Relaxed structures: La2AsSe

One point defect at a time was put into La2AsSe: As vacancy; La vacancy (next to 2 As and 4 Se); Se interstitial. The perfect cell has 32 atoms. Its lattice was held, and the atoms relaxed.

La2AsSe (P4/mmm), relaxed in vdW-DF3-opt1 (Quantum ESPRESSO):
{"group": "P4/mmm", "cell": {"a": 4.308, "c": 6.076}, "sites": [["As", "1b", 0, 0, 0.5], ["La", "1a", 0, 0, 0], ["La", "1d", 0.5, 0.5, 0.5], ["Se", "1c", 0.5, 0.5, 0]]}

A neutral As vacancy in La2AsSe (P4/mmm), 32-atom cell, relaxed in r2SCAN (our DFT code):
{"group": "I4/mmm", "cell": {"a": 12.308, "c": 12.272}, "sites": [["As", "2b", 0, 0, 0.5], ["As", "4c", 0, 0.5, 0], ["As", "8h", 0.2485, 0.2485, 0], ["La", "4d", 0, 0.5, 0.25], ["La", "4e", 0, 0, 0.2577], ["La", "8f", 0.25, 0.25, 0.25], ["La", "8i", 0, 0.2557, 0], ["La", "8j", 0, 0.2499, 0.5], ["Se", "16n", 0, 0.2491, 0.2494]]}

A neutral As vacancy in La2AsSe (P4/mmm), 32-atom cell, relaxed in PBEsol (our DFT code):
{"group": "I4/mmm", "cell": {"a": 12.135, "c": 12.103}, "sites": [["As", "2b", 0, 0, 0.5], ["As", "4c", 0, 0.5, 0], ["As", "8h", 0.2486, 0.2486, 0], ["La", "4d", 0, 0.5, 0.25], ["La", "4e", 0, 0, 0.257], ["La", "8f", 0.25, 0.25, 0.25], ["La", "8i", 0, 0.2553, 0], ["La", "8j", 0, 0.2499, 0.5], ["Se", "16n", 0, 0.2492, 0.2495]]}

A neutral La vacancy (next to 2 As and 4 Se) in La2AsSe (P4/mmm), 32-atom cell, relaxed in r2SCAN (our DFT code):
{"group": "I4/mmm", "cell": {"a": 12.308, "c": 12.272}, "sites": [["As", "4d", 0, 0.5, 0.25], ["As", "4e", 0, 0, 0.2576], ["As", "8f", 0.25, 0.25, 0.25], ["La", "2b", 0, 0, 0.5], ["La", "4c", 0, 0.5, 0], ["La", "8h", 0.2482, 0.2482, 0], ["La", "16n", 0, 0.247, 0.2477], ["Se", "8i", 0, 0.2524, 0], ["Se", "8j", 0, 0.2512, 0.5]]}

A neutral La vacancy (next to 2 As and 4 Se) in La2AsSe (P4/mmm), 32-atom cell, relaxed in PBEsol (our DFT code):
{"group": "I4/mmm", "cell": {"a": 12.135, "c": 12.103}, "sites": [["As", "4d", 0, 0.5, 0.25], ["As", "4e", 0, 0, 0.2565], ["As", "8f", 0.25, 0.25, 0.25], ["La", "2b", 0, 0, 0.5], ["La", "4c", 0, 0.5, 0], ["La", "8h", 0.2485, 0.2485, 0], ["La", "16n", 0, 0.2475, 0.2479], ["Se", "8i", 0, 0.251, 0], ["Se", "8j", 0, 0.2511, 0.5]]}

A neutral Se interstitial in La2AsSe (P4/mmm), 32-atom cell, relaxed in r2SCAN (our DFT code):
{"group": "Fmm2", "cell": {"a": 17.406, "b": 17.406, "c": 12.272}, "sites": [["As", "8d", 0.1239, 0, 0.8733], ["As", "8d", 0.1387, 0, 0.3907], ["As", "16e", 0.1261, 0.2491, 0.874], ["La", "8c", 0, 0.1247, 0.8734], ["La", "8c", 0, 0.1307, 0.3788], ["La", "8d", 0.1256, 0, 0.6266], ["La", "8d", 0.1286, 0, 0.1198], ["La", "16e", 0.1265, 0.2478, 0.6247], ["La", "16e", 0.2496, 0.1254, 0.8753], ["Se", "4a", 0, 0, 0.2527], ["Se", "8c", 0, 0.1245, 0.6254], ["Se", "8c", 0, 0.1414, 0.111], ["Se", "16e", 0.2487, 0.1256, 0.1259]]}

A neutral Se interstitial in La2AsSe (P4/mmm), 32-atom cell, relaxed in PBEsol (our DFT code):
{"group": "Fmm2", "cell": {"a": 17.162, "b": 17.162, "c": 12.103}, "sites": [["As", "8d", 0.1246, 0, 0.8723], ["As", "8d", 0.1368, 0, 0.3886], ["As", "16e", 0.1264, 0.2482, 0.8745], ["La", "8c", 0, 0.124, 0.8738], ["La", "8c", 0, 0.1324, 0.38], ["La", "8d", 0.1252, 0, 0.6259], ["La", "8d", 0.1287, 0, 0.1189], ["La", "16e", 0.1265, 0.2485, 0.6251], ["La", "16e", 0.2498, 0.1253, 0.3746], ["Se", "4a", 0, 0, 0.2558], ["Se", "8c", 0, 0.1251, 0.6262], ["Se", "8c", 0, 0.1393, 0.1126], ["Se", "16e", 0.2493, 0.1255, 0.1251]]}

A neutral Se interstitial in La2AsSe (P4/mmm), 32-atom cell, relaxed in vdW-DF3-opt1 (Quantum ESPRESSO):
{"group": "Fmm2", "cell": {"a": 17.233, "b": 17.233, "c": 12.152}, "sites": [["As", "8d", 0.1244, 0, 0.8726], ["As", "8d", 0.1375, 0, 0.3892], ["As", "16e", 0.1263, 0.2484, 0.8744], ["La", "8c", 0, 0.1241, 0.8737], ["La", "8c", 0, 0.1321, 0.3799], ["La", "8d", 0.1253, 0, 0.6262], ["La", "8d", 0.129, 0, 0.1189], ["La", "16e", 0.1266, 0.2482, 0.6251], ["La", "16e", 0.25, 0.1254, 0.8748], ["Se", "4a", 0, 0, 0.2548], ["Se", "8c", 0, 0.125, 0.626], ["Se", "8c", 0, 0.1399, 0.1121], ["Se", "16e", 0.2492, 0.1255, 0.1253]]}
